Relaxed structures: Ni3Fe

The crystal structure of Ni3Fe was changed from Pm-3m to Fm-3m, I4/mmm or Pmmn. The composition was held, and the atoms and the lattice relaxed within each structure's symmetry.

Ni3Fe (Pmmn), spin-polarized, relaxed in PBE (Quantum ESPRESSO):
{"group": "Pmmn", "origin": 2, "cell": {"a": 4.059, "b": 5.025, "c": 4.352}, "sites": [["Fe", "2b", 0.25, 0.75, 0.1664], ["Ni", "2a", 0.25, 0.25, 0.1701], ["Ni", "4e", 0.25, 0.5019, 0.6674]]}
